Relaxed structures: TaWMo2

In TaWMo2, every W atom was replaced by Ti or Nb. Each began in the structure of TaWMo2, and the atoms and the lattice relaxed within its symmetry.

TaTiMo2 (P2/m), relaxed in PBE (VASP):
{"group": "P2/m", "cell": {"a": 2.832, "b": 4.411, "c": 5.338, "beta": 98.97}, "sites": [["Mo", "2m", 0.2534, 0, 0.2531], ["Ta", "1e", 0.5, 0.5, 0], ["Ti", "1f", 0, 0.5, 0.5]]}

TaNbMo2 (P2/m), relaxed in PBE (VASP):
{"group": "P2/m", "cell": {"a": 2.834, "b": 4.498, "c": 5.362, "beta": 99.47}, "sites": [["Mo", "2m", 0.246, 0, 0.2497], ["Nb", "1f", 0, 0.5, 0.5], ["Ta", "1e", 0.5, 0.5, 0]]}

TaTiMo2 (P2/m), held on the lattice of TaWMo2, relaxed in PBE (VASP):
{"group": "P2/m", "cell": {"a": 2.785, "b": 4.502, "c": 5.315, "beta": 99.91}, "sites": [["Mo", "2m", 0.2542, 0, 0.2531], ["Ta", "1e", 0.5, 0.5, 0], ["Ti", "1f", 0, 0.5, 0.5]]}
